Relaxed structures: Ag

Biaxial strain was applied to pure Ag in the (001) plane. Positive strain is tensile. The atoms and the rest of the lattice relaxed, so that the only stress is the imposed one.

Ag (Fm-3m), -1.5% biaxial strain in the (001) plane, relaxed in PBEsol+SOC (VASP) (doubtful: the k-mesh, or the interpolation on it, may be too coarse):
{"group": "I4/mmm", "cell": {"a": 2.82, "c": 4.147}, "sites": [["Ag", "2a", 0, 0, 0]]}

Ag (Fm-3m), -1.5% biaxial strain in the (001) plane, relaxed in revPBE (SIESTA) (doubtful: the k-mesh, or the interpolation on it, may be too coarse):
{"group": "I4/mmm", "cell": {"a": 2.91, "c": 4.269}, "sites": [["Ag", "2a", 0, 0, 0]]}

Ag (Fm-3m), -0.75% biaxial strain in the (001) plane, relaxed in PBEsol+SOC (VASP) (doubtful: the k-mesh, or the interpolation on it, may be too coarse):
{"group": "I4/mmm", "cell": {"a": 2.842, "c": 4.101}, "sites": [["Ag", "2a", 0, 0, 0]]}

Ag (Fm-3m), -0.75% biaxial strain in the (001) plane, relaxed in revPBE (SIESTA) (doubtful: the k-mesh, or the interpolation on it, may be too coarse):
{"group": "I4/mmm", "cell": {"a": 2.932, "c": 4.224}, "sites": [["Ag", "2a", 0, 0, 0]]}

Ag (Fm-3m), +0.75% biaxial strain in the (001) plane, relaxed in PBEsol+SOC (VASP) (doubtful: the k-mesh, or the interpolation on it, may be too coarse):
{"group": "I4/mmm", "cell": {"a": 2.884, "c": 3.991}, "sites": [["Ag", "2a", 0, 0, 0]]}

Ag (Fm-3m), +0.75% biaxial strain in the (001) plane, relaxed in revPBE (SIESTA) (doubtful: the k-mesh, or the interpolation on it, may be too coarse):
{"group": "I4/mmm", "cell": {"a": 2.976, "c": 4.128}, "sites": [["Ag", "2a", 0, 0, 0]]}

Ag (Fm-3m), +1.5% biaxial strain in the (001) plane, relaxed in PBEsol+SOC (VASP) (doubtful: the k-mesh, or the interpolation on it, may be too coarse):
{"group": "I4/mmm", "cell": {"a": 2.906, "c": 3.945}, "sites": [["Ag", "2a", 0, 0, 0]]}

Ag (Fm-3m), +1.5% biaxial strain in the (001) plane, relaxed in revPBE (SIESTA) (doubtful: the k-mesh, or the interpolation on it, may be too coarse):
{"group": "I4/mmm", "cell": {"a": 2.998, "c": 4.072}, "sites": [["Ag", "2a", 0, 0, 0]]}

Ag (Fm-3m), +1.5% biaxial strain in the (001) plane, other dimensions held, relaxed in PBEsol+SOC (VASP):
{"group": "I4/mmm", "cell": {"a": 2.906, "c": 4.049}, "sites": [["Ag", "2a", 0, 0, 0]]}

Ag (Fm-3m), +1.5% biaxial strain in the (001) plane, other dimensions held, relaxed in revPBE (SIESTA):
{"group": "I4/mmm", "cell": {"a": 2.998, "c": 4.178}, "sites": [["Ag", "2a", 0, 0, 0]]}
